Relaxed structures: MgScHfFe

Films of MgScHfFe with (110) faces were cut to different thicknesses. Each has the bulk's composition, and bare surfaces. The in-plane lattice was held at the bulk's, and all atoms relaxed.

MgScHfFe (P4mm), relaxed in r2SCAN+rVV10:
{"group": "P4mm", "cell": {"a": 3.058, "c": 8.161}, "sites": [["Fe", "1b", 0.5, 0.5, 0.197], ["Hf", "1a", 0, 0, 0.3797], ["Mg", "1b", 0.5, 0.5, 0.6863], ["Sc", "1a", 0, 0, 0.9994]]}

The (110) surface of MgScHfFe (P4mm), 4.3 Å film, relaxed in r2SCAN:
8
Lattice="8.2092 0 0 0 4.3356 0 0 0 15.1557" pbc="T T F"
Sc 8.114 2.168 6.433
Hf 5.167 2.168 6.506
Mg 2.622 0 6.577
Fe 6.57 0 6.686
Fe 6.57 2.168 8.47
Hf 5.167 0 8.65
Mg 2.622 2.168 8.579
Sc 8.114 0 8.722

The (110) surface of MgScHfFe (P4mm), 4.3 Å film, relaxed in PBEsol:
8
Lattice="8.0691 0 0 0 4.3115 0 0 0 15.1557" pbc="T T F"
Sc 7.987 2.156 6.446
Hf 5.063 2.156 6.514
Mg 2.574 0 6.562
Fe 6.466 0 6.699
Fe 6.466 2.156 8.457
Hf 5.063 0 8.642
Mg 2.574 2.156 8.594
Sc 7.987 0 8.71

The (110) surface of MgScHfFe (P4mm), 4.3 Å film, relaxed in r2SCAN+rVV10:
8
Lattice="8.182 0 0 0 4.3217 0 0 0 15.1557" pbc="T T F"
Sc 8.092 2.161 6.43
Hf 5.146 2.161 6.504
Mg 2.612 0 6.572
Fe 6.549 0 6.687
Fe 6.549 2.161 8.468
Mg 2.612 2.161 8.584
Hf 5.146 0 8.652
Sc 8.092 0 8.726

The (110) surface of MgScHfFe (P4mm), 6.5 Å film, relaxed in r2SCAN:
12
Lattice="8.2092 0 0 0 4.3356 0 0 0 17.3115" pbc="T T F"
Sc 8.102 2.168 6.301
Hf 5.223 2.168 6.447
Mg 2.626 0 6.502
Fe 6.572 0 6.665
Hf 5.082 0 8.656
Sc 8.159 0 8.656
Mg 2.558 2.168 8.656
Fe 6.574 2.168 8.656
Fe 6.572 0 10.646
Mg 2.626 0 10.81
Hf 5.223 2.168 10.864
Sc 8.102 2.168 11.01

The (110) surface of MgScHfFe (P4mm), 6.5 Å film, relaxed in PBEsol:
12
Lattice="8.0691 0 0 0 4.3115 0 0 0 17.3115" pbc="T T F"
Sc 7.981 2.156 6.339
Mg 2.579 0 6.472
Hf 5.118 2.156 6.479
Fe 6.466 0 6.685
Hf 4.971 0 8.656
Sc 8.032 0 8.656
Mg 2.511 2.156 8.656
Fe 6.469 2.156 8.656
Fe 6.466 0 10.627
Mg 2.579 0 10.84
Hf 5.118 2.156 10.833
Sc 7.981 2.156 10.972

The (110) surface of MgScHfFe (P4mm), 6.5 Å film, relaxed in r2SCAN+rVV10:
12
Lattice="8.182 0 0 0 4.3217 0 0 0 17.3115" pbc="T T F"
Sc 8.08 2.161 6.302
Hf 5.201 2.161 6.45
Mg 2.617 0 6.497
Fe 6.551 0 6.669
Hf 5.061 0 8.656
Sc 8.137 0 8.656
Mg 2.547 2.161 8.656
Fe 6.554 2.161 8.656
Fe 6.551 0 10.643
Mg 2.617 0 10.815
Hf 5.201 2.161 10.862
Sc 8.08 2.161 11.01

The (110) surface of MgScHfFe (P4mm), 8.6 Å film, relaxed in r2SCAN:
16
Lattice="8.2092 0 0 0 4.3356 0 0 0 19.4672" pbc="T T F"
Sc 8.092 2.168 6.271
Hf 5.203 2.168 6.423
Mg 2.632 0 6.458
Fe 6.562 0 6.661
Hf 5.112 0 8.608
Sc 8.187 0 8.586
Mg 2.569 2.168 8.599
Fe 6.59 2.168 8.622
Fe 6.59 0 10.845
Mg 2.569 0 10.868
Hf 5.112 2.168 10.859
Sc 8.187 2.168 10.881
Fe 6.562 2.168 12.807
Hf 5.203 0 13.044
Mg 2.632 2.168 13.009
Sc 8.092 0 13.196

The (110) surface of MgScHfFe (P4mm), 8.6 Å film, relaxed in PBEsol:
16
Lattice="8.0691 0 0 0 4.3115 0 0 0 19.4672" pbc="T T F"
Sc 7.974 2.156 6.321
Mg 2.585 0 6.442
Hf 5.102 2.156 6.464
Fe 6.461 0 6.69
Hf 5.003 0 8.62
Sc 8.057 0 8.598
Mg 2.519 2.156 8.594
Fe 6.479 2.156 8.627
Fe 6.479 0 10.84
Hf 5.003 2.156 10.847
Mg 2.519 0 10.873
Sc 8.057 2.156 10.869
Fe 6.461 2.156 12.777
Hf 5.102 0 13.004
Mg 2.585 2.156 13.025
Sc 7.974 0 13.146

The (110) surface of MgScHfFe (P4mm), 8.6 Å film, relaxed in r2SCAN+rVV10:
16
Lattice="8.182 0 0 0 4.3217 0 0 0 19.4672" pbc="T T F"
Sc 8.07 2.161 6.274
Hf 5.182 2.161 6.431
Mg 2.622 0 6.454
Fe 6.54 0 6.668
Hf 5.091 0 8.613
Sc 8.165 0 8.589
Mg 2.559 2.161 8.598
Fe 6.57 2.161 8.626
Fe 6.57 0 10.841
Mg 2.559 0 10.869
Hf 5.091 2.161 10.854
Sc 8.165 2.161 10.878
Fe 6.54 2.161 12.8
Hf 5.182 0 13.037
Mg 2.622 2.161 13.013
Sc 8.07 0 13.193

The (110) surface of MgScHfFe (P4mm), 10.8 Å film, relaxed in r2SCAN:
20
Lattice="8.2092 0 0 0 4.3356 0 0 0 21.623" pbc="T T F"
Sc 8.084 2.168 6.249
Mg 2.626 0 6.435
Hf 5.198 2.168 6.405
Fe 6.556 0 6.645
Hf 5.096 0 8.581
Sc 8.195 0 8.563
Mg 2.575 2.168 8.574
Fe 6.586 2.168 8.627
Mg 2.582 0 10.811
Fe 6.595 0 10.811
Hf 5.153 2.168 10.811
Sc 8.204 2.168 10.811
Hf 5.096 0 13.042
Mg 2.575 2.168 13.049
Fe 6.586 2.168 12.996
Sc 8.195 0 13.06
Fe 6.556 0 14.978
Mg 2.626 0 15.188
Hf 5.198 2.168 15.218
Sc 8.084 2.168 15.374

The (110) surface of MgScHfFe (P4mm), 10.8 Å film, relaxed in PBEsol:
20
Lattice="8.0691 0 0 0 4.3115 0 0 0 21.623" pbc="T T F"
Sc 7.968 2.156 6.306
Mg 2.582 0 6.424
Hf 5.099 2.156 6.456
Fe 6.457 0 6.683
Hf 4.985 0 8.605
Sc 8.067 0 8.586
Mg 2.523 2.156 8.581
Fe 6.479 2.156 8.641
Mg 2.53 0 10.811
Fe 6.483 0 10.811
Hf 5.048 2.156 10.811
Sc 8.068 2.156 10.811
Hf 4.985 0 13.018
Sc 8.067 0 13.037
Mg 2.523 2.156 13.042
Fe 6.479 2.156 12.982
Fe 6.457 0 14.94
Mg 2.582 0 15.199
Hf 5.099 2.156 15.167
Sc 7.968 2.156 15.317

The (110) surface of MgScHfFe (P4mm), 10.8 Å film, relaxed in r2SCAN+rVV10:
20
Lattice="8.182 0 0 0 4.3217 0 0 0 21.623" pbc="T T F"
Sc 8.062 2.161 6.255
Mg 2.617 0 6.433
Hf 5.177 2.161 6.415
Fe 6.534 0 6.656
Hf 5.074 0 8.589
Sc 8.172 0 8.57
Mg 2.564 2.161 8.576
Fe 6.567 2.161 8.634
Mg 2.573 0 10.811
Fe 6.575 0 10.811
Hf 5.132 2.161 10.811
Sc 8.18 2.161 10.811
Hf 5.074 0 13.034
Mg 2.564 2.161 13.047
Fe 6.567 2.161 12.989
Sc 8.172 0 13.053
Fe 6.534 0 14.967
Mg 2.617 0 15.19
Hf 5.177 2.161 15.208
Sc 8.062 2.161 15.368
